Relaxed structures: Ni

Films of Ni with (111) faces were cut to different thicknesses. Each has the bulk's composition, and bare surfaces. The in-plane lattice was held at the bulk's, and all atoms relaxed.

The (111) surface of Ni (Fm-3m), 16.3 Å film, spin-polarized, relaxed in PBE (GPAW):
8
Lattice="2.4881 0 0 -1.244 2.1547 0 0 0 27.2207" pbc="T T F"
Ni 1.244 0.718 6.529
Ni 0 1.436 8.532
Ni 0 0 10.561
Ni 1.244 0.718 12.593
Ni 0 1.436 14.627
Ni 0 0 16.659
Ni 1.244 0.718 18.688
Ni 0 1.436 20.692
